Relaxed structures: Ge2Sb2Se2Te3

In Ge2Sb2Se2Te3, a fraction x of the Se atoms was replaced by S. Every composition used one cell of 9 atoms with 2 of these sites, and the atoms and the lattice relaxed.

Ge2Sb2Se2Te3 (Cm), unstable to distortion according to a learned potential, relaxed in PBEsol (GPAW):
{"group": "Cm", "cell": {"a": 13.151, "b": 5.832, "c": 9.321, "beta": 134.67}, "sites": [["Ge", "2a", 0.0821, 0, 0.8016], ["Ge", "2a", 0.4974, 0, 0.9719], ["Sb", "2a", 0.1907, 0.5, 0.5749], ["Sb", "2a", 0.32, 0, 0.4106], ["Se", "2a", 0.0929, 0.5, 0.7971], ["Se", "2a", 0.3094, 0.5, 0.4259], ["Te", "2a", 0.004, 0, 0.0146], ["Te", "2a", 0.2066, 0, 0.6178], ["Te", "2a", 0.3969, 0, 0.1858]]}

Ge2Sb2S2Te3 (Cm), unstable to distortion according to a learned potential, relaxed in PBEsol (GPAW):
{"group": "Cm", "cell": {"a": 13.009, "b": 5.752, "c": 9.276, "beta": 134.38}, "sites": [["Ge", "2a", 0.003, 0.5, 0.964], ["Ge", "2a", 0.0754, 0, 0.7945], ["S", "2a", 0.0807, 0.5, 0.7838], ["S", "2a", 0.3152, 0.5, 0.4455], ["Sb", "2a", 0.1922, 0.5, 0.5721], ["Sb", "2a", 0.3222, 0, 0.4127], ["Te", "2a", 0.0051, 0, 0.0196], ["Te", "2a", 0.2081, 0, 0.6215], ["Te", "2a", 0.398, 0, 0.1862]]}
